Crystal record: YCd2InO5 (P63/mmc)

YCd2InO5 was modelled from ScZn2GaO5 (P63/mmc; itself made from Zn2InGaO5 by substitution) by replacing Zn by Cd, then replacing Ga by In, then replacing Sc by Y.

Structure relaxed by r2SCAN in the program VASP. Also run on that structure: the hybrid PBE0 (VASP). Relaxed separately: PBEsol (VASP).

Computing times, on virtual CPUs of a shared Intel Xeon server
Method | k-points | One run
r2SCAN (VASP) | 7×7×1 | not given
r2SCAN (GPAW) | 7×7×1 | 5.6 min on 8 CPUs
PBEsol (VASP) | 7×7×1 | not given
mBJ (VASP) | 7×7×1 | not given
PBE0 (VASP) | 4×4×1 | not given
One run is the wall time to compute the 18-atom cell from scratch, at fixed geometry with those k-points, plus any analysis of its bands, orbitals and charges, which differs between methods.

The crystal is hexagonal (P63/mmc). Its primitive cell in extended XYZ format, in Å:
18
Lattice="0 1.8126 -3.1394 0 1.8126 3.1394 24.135 0 0" pbc="T T T"
O 13.08 1.813 1.046
O 15.962 0 0
O 18.101 1.813 1.046
O 20.24 0 0
O 23.122 1.813 1.046
O 1.013 1.813 -1.046
O 3.895 0 0
O 6.034 1.813 -1.046
O 8.172 0 0
O 11.055 1.813 -1.046
Y 12.067 0 0
Y 0 0 0
Cd 15.273 1.813 1.046
Cd 20.929 1.813 1.046
Cd 3.206 1.813 -1.046
Cd 8.862 1.813 -1.046
In 18.101 0 0
In 6.034 0 0

Property | r2SCAN | PBE0 | PBEsol
Band gap (eV) | 1.44 | 3.12 | 0.97
Formation energy (eV/atom) | −2.119 | n/a | −1.925
Volume per atom (Å³) | 15.26 | n/a | 15.08
Bulk modulus (GPa) | n/a | n/a | 130
Harmonic-mean electron mass (m_e) | 0.262 | n/a | 0.215
Harmonic-mean hole mass (m_e) | 1.76 | n/a | 1.69

In r2SCAN the gap is direct; the valence edge is mainly O p. mBJ in the program VASP disagrees on the harmonic-mean electron mass, giving 0.413 m_e.

At 0 K, PBEsol finds no imaginary vibration at the zone centre.